Ru6Co4CuNi (P3m1)

This crystal was built from Ru3Co2Ni (P3m1; itself made from Co by substitution) by making a 1 + 1 superlattice of Ni and Cu (0001) planes.

Our DFT code relaxed the cell in PBEsol, with our DFT code's soft PAW datasets, plane waves to 420 eV, Gaussian smearing of 0.1 eV. That geometry also served for the hybrid HSE06 (our DFT code). A copy was also relaxed with the machine-learned potential MACE-MPA-0.

Computing times, on virtual CPUs of a shared AMD EPYC server
Method | k-points | One run
PBEsol (our DFT code) | 15×15×2 | 97 s on 2 CPUs
r2SCAN (VASP) | 15×15×2 | not given
HSE06 (our DFT code) | 14×14×2 | 3.7 min on 16 CPUs
MACE-MPA-0 | n/a | under 1 s on 1 CPU
One run is the wall time to compute the 12-atom cell from scratch, at fixed geometry with those k-points, plus any analysis of its bands, orbitals and charges, which differs between methods.

HSE06 tends to make a metal's bands too wide and its moments too large, so a GGA is often nearer to measurement. The density of states is a broadened average over interpolated bands, and can be 20% or more from the value at the Fermi level itself. The spins were started parallel, and another order may lie lower.

Trigonal, P3m1 (No. 156), with a = 2.628 Å, c = 24.456 Å
Co 1c (2/3, 1/3, 0.1284), 1c (2/3, 1/3, 0.6315), 1a (0, 0, 0.2043), 1a (0, 0, 0.7081)
Cu 1c (2/3, 1/3, 0.2863)
Ni 1c (2/3, 1/3, 0.7865)
Ru 1a (0, 0, 0.0441), 1a (0, 0, 0.5471), 1a (0, 0, 0.3749), 1a (0, 0, 0.8711), 1c (2/3, 1/3, 0.4604), 1c (2/3, 1/3, 0.9573)

Property | PBEsol | HSE06 | MACE-MPA-0
Formation energy (eV/atom) | 0.118 | n/a | 0.134
Spin moment per atom (μB) | 0.57 | 0.79 | n/a
Volume per atom (Å³) | 12.19 | n/a | 12.75
Bulk modulus (GPa) | n/a | n/a | 228
Density of states within 0.4 eV of E_F (states/eV per atom) | 0.95 | 0.46 | n/a

It has no band gap in PBEsol, and the states at the Fermi level are mainly Ru d and Co d. It has none in HSE06 either. MS0 in the program VASP has no result, as it failed a test of convergence.

At 0 K, MACE-MPA-0 finds no imaginary vibration at the zone centre. In PBEsol it is unstable against its elements.